Relaxed structures: Nb2O5

A uniaxial stress strained Nb2O5 along [001]. Positive strain is tensile. The atoms and the rest of the lattice relaxed, so that the only stress is the imposed one.

Nb2O5 (C2/m), relaxed in rVV10 (Quantum ESPRESSO):
{"group": "C2/m", "cell": {"a": 13.062, "b": 3.856, "c": 4.005, "beta": 90.67}, "sites": [["Nb", "4i", 0.1459, 0, 0.0634], ["O", "2a", 0, 0, 0], ["O", "4i", 0.1483, 0, 0.5138], ["O", "4i", 0.1846, 0.5, 0.0031]]}

Nb2O5 (C2/m), relaxed in r2SCAN+D3(BJ)-ATM (our DFT code):
{"group": "C2/m", "cell": {"a": 12.883, "b": 3.818, "c": 3.972, "beta": 90.69}, "sites": [["Nb", "4i", 0.1463, 0, 0.066], ["O", "2a", 0, 0, 0], ["O", "4i", 0.1488, 0, 0.5129], ["O", "4i", 0.1848, 0.5, 0.0038]]}

Nb2O5 (C2/m), relaxed in HISS (our DFT code):
{"group": "C2/m", "cell": {"a": 12.791, "b": 3.808, "c": 3.94, "beta": 90.61}, "sites": [["Nb", "4i", 0.1464, 0, 0.0646], ["O", "2a", 0, 0, 0], ["O", "4i", 0.1485, 0, 0.5097], ["O", "4i", 0.1851, 0.5, 0.0048]]}

Nb2O5 (C2/m), relaxed in BLYP (SIESTA):
{"group": "C2/m", "cell": {"a": 13.153, "b": 3.882, "c": 4.047, "beta": 90.59}, "sites": [["Nb", "4i", 0.1457, 0, 0.0647], ["O", "2a", 0, 0, 0], ["O", "4i", 0.147, 0, 0.5111], ["O", "4i", 0.1849, 0.5, 0.0037]]}

Nb2O5 (C2/m), -1% uniaxial strain along [001], relaxed in r2SCAN (our DFT code):
{"group": "C2/m", "cell": {"a": 12.931, "b": 3.826, "c": 3.943, "beta": 90.64}, "sites": [["Nb", "4i", 0.1462, 0, 0.0608], ["O", "2a", 0, 0, 0], ["O", "4i", 0.1491, 0, 0.5124], ["O", "4i", 0.1848, 0.5, 0.0032]]}

Nb2O5 (C2/m), -1% uniaxial strain along [001], relaxed in PBEsol (our DFT code):
{"group": "C2/m", "cell": {"a": 12.904, "b": 3.823, "c": 3.919, "beta": 90.59}, "sites": [["Nb", "4i", 0.1465, 0, 0.056], ["O", "2a", 0, 0, 0], ["O", "4i", 0.1493, 0, 0.5132], ["O", "4i", 0.1848, 0.5, 0.0029]]}

Nb2O5 (C2/m), -1% uniaxial strain along [001], relaxed in HISS (our DFT code):
{"group": "C2/m", "cell": {"a": 12.826, "b": 3.809, "c": 3.901, "beta": 90.55}, "sites": [["Nb", "4i", 0.1463, 0, 0.059], ["O", "2a", 0, 0, 0], ["O", "4i", 0.1487, 0, 0.5103], ["O", "4i", 0.1851, 0.5, 0.0041]]}

Nb2O5 (C2/m), -1% uniaxial strain along [001], relaxed in HSE06 (our DFT code):
{"group": "C2/m", "cell": {"a": 12.863, "b": 3.815, "c": 3.939, "beta": 90.57}, "sites": [["Nb", "4i", 0.1462, 0, 0.0628], ["O", "2a", 0, 0, 0], ["O", "4i", 0.1482, 0, 0.5101], ["O", "4i", 0.185, 0.5, 0.0039]]}

Nb2O5 (C2/m), -2% uniaxial strain along [001], relaxed in r2SCAN (our DFT code):
{"group": "C2/m", "cell": {"a": 12.967, "b": 3.829, "c": 3.903, "beta": 90.57}, "sites": [["Nb", "4i", 0.146, 0, 0.0541], ["O", "2a", 0, 0, 0], ["O", "4i", 0.1496, 0, 0.5122], ["O", "4i", 0.1847, 0.5, 0.0023]]}

Nb2O5 (C2/m), -2% uniaxial strain along [001], relaxed in PBEsol (our DFT code):
{"group": "C2/m", "cell": {"a": 12.941, "b": 3.826, "c": 3.879, "beta": 90.5}, "sites": [["Nb", "4i", 0.1463, 0, 0.0484], ["O", "2a", 0, 0, 0], ["O", "4i", 0.15, 0, 0.5124], ["O", "4i", 0.1846, 0.5, 0.0018]]}

Nb2O5 (C2/m), -2% uniaxial strain along [001], relaxed in HISS (our DFT code):
{"group": "C2/m", "cell": {"a": 12.861, "b": 3.811, "c": 3.861, "beta": 90.49}, "sites": [["Nb", "4i", 0.1461, 0, 0.0528], ["O", "2a", 0, 0, 0], ["O", "4i", 0.149, 0, 0.5104], ["O", "4i", 0.1851, 0.5, 0.0033]]}

Nb2O5 (C2/m), -2% uniaxial strain along [001], relaxed in HSE06 (our DFT code):
{"group": "C2/m", "cell": {"a": 12.898, "b": 3.817, "c": 3.899, "beta": 90.52}, "sites": [["Nb", "4i", 0.1461, 0, 0.0568], ["O", "2a", 0, 0, 0], ["O", "4i", 0.1483, 0, 0.5105], ["O", "4i", 0.185, 0.5, 0.0032]]}

Nb2O5 (C2/m), -3% uniaxial strain along [001], relaxed in r2SCAN (our DFT code):
{"group": "C2/m", "cell": {"a": 13.004, "b": 3.832, "c": 3.863, "beta": 90.49}, "sites": [["Nb", "4i", 0.1458, 0, 0.0463], ["O", "2a", 0, 0, 0], ["O", "4i", 0.1506, 0, 0.5113], ["O", "4i", 0.1845, 0.5, 0.0012]]}

Nb2O5 (C2/m), -3% uniaxial strain along [001], relaxed in PBEsol (our DFT code):
{"group": "C2/m", "cell": {"a": 12.975, "b": 3.831, "c": 3.84, "beta": 90.42}, "sites": [["Nb", "4i", 0.1461, 0, 0.0389], ["O", "2a", 0, 0, 0], ["O", "4i", 0.1517, 0, 0.5106], ["O", "4i", 0.1843, 0.5, 0.0005]]}

Nb2O5 (C2/m), -3% uniaxial strain along [001], relaxed in rVV10 (Quantum ESPRESSO):
{"group": "C2/m", "cell": {"a": 13.173, "b": 3.867, "c": 3.885, "beta": 90.45}, "sites": [["Nb", "4i", 0.1454, 0, 0.0409], ["O", "2a", 0, 0, 0], ["O", "4i", 0.1504, 0, 0.5115], ["O", "4i", 0.1841, 0.5, 0.0006]]}

Nb2O5 (C2/m), -3% uniaxial strain along [001], relaxed in r2SCAN+D3(BJ)-ATM (our DFT code):
{"group": "C2/m", "cell": {"a": 12.992, "b": 3.827, "c": 3.854, "beta": 90.48}, "sites": [["Nb", "4i", 0.1458, 0, 0.0451], ["O", "2a", 0, 0, 0], ["O", "4i", 0.1509, 0, 0.5116], ["O", "4i", 0.1844, 0.5, 0.001]]}

Nb2O5 (C2/m), -3% uniaxial strain along [001], relaxed in HISS (our DFT code):
{"group": "C2/m", "cell": {"a": 12.894, "b": 3.813, "c": 3.822, "beta": 90.41}, "sites": [["Nb", "4i", 0.1459, 0, 0.0454], ["O", "2a", 0, 0, 0], ["O", "4i", 0.1495, 0, 0.51], ["O", "4i", 0.1849, 0.5, 0.0024]]}

Nb2O5 (C2/m), -3% uniaxial strain along [001], relaxed in HSE06 (our DFT code):
{"group": "C2/m", "cell": {"a": 12.931, "b": 3.819, "c": 3.859, "beta": 90.45}, "sites": [["Nb", "4i", 0.1459, 0, 0.0504], ["O", "2a", 0, 0, 0], ["O", "4i", 0.149, 0, 0.5105], ["O", "4i", 0.1849, 0.5, 0.0023]]}

Nb2O5 (C2/m), -3% uniaxial strain along [001], relaxed in BLYP (SIESTA):
{"group": "C2/m", "cell": {"a": 13.265, "b": 3.89, "c": 3.926, "beta": 90.43}, "sites": [["Nb", "4i", 0.1452, 0, 0.0448], ["O", "2a", 0, 0, 0], ["O", "4i", 0.148, 0, 0.5106], ["O", "4i", 0.1846, 0.5, 0.0013]]}

Nb2O5 (C2/m), -3% uniaxial strain along [001], other dimensions held, relaxed in r2SCAN (our DFT code):
{"group": "C2/m", "cell": {"a": 12.895, "b": 3.824, "c": 3.863, "beta": 90.68}, "sites": [["Nb", "4i", 0.1463, 0, 0.0504], ["O", "2a", 0, 0, 0], ["O", "4i", 0.1509, 0, 0.5143], ["O", "4i", 0.1841, 0.5, 0.0019]]}

Nb2O5 (C2/m), -3% uniaxial strain along [001], other dimensions held, relaxed in PBEsol (our DFT code):
{"group": "C2/m", "cell": {"a": 12.868, "b": 3.82, "c": 3.84, "beta": 90.64}, "sites": [["Nb", "4i", 0.1466, 0, 0.0435], ["O", "2a", 0, 0, 0], ["O", "4i", 0.1519, 0, 0.5137], ["O", "4i", 0.1839, 0.5, 0.0009]]}

Nb2O5 (C2/m), -3% uniaxial strain along [001], other dimensions held, relaxed in HISS (our DFT code):
{"group": "C2/m", "cell": {"a": 12.793, "b": 3.807, "c": 3.822, "beta": 90.59}, "sites": [["Nb", "4i", 0.1464, 0, 0.0487], ["O", "2a", 0, 0, 0], ["O", "4i", 0.1499, 0, 0.5124], ["O", "4i", 0.1846, 0.5, 0.0029]]}

Nb2O5 (C2/m), -3% uniaxial strain along [001], other dimensions held, relaxed in HSE06 (our DFT code):
{"group": "C2/m", "cell": {"a": 12.828, "b": 3.814, "c": 3.859, "beta": 90.61}, "sites": [["Nb", "4i", 0.1463, 0, 0.0538], ["O", "2a", 0, 0, 0], ["O", "4i", 0.1494, 0, 0.5132], ["O", "4i", 0.1845, 0.5, 0.003]]}
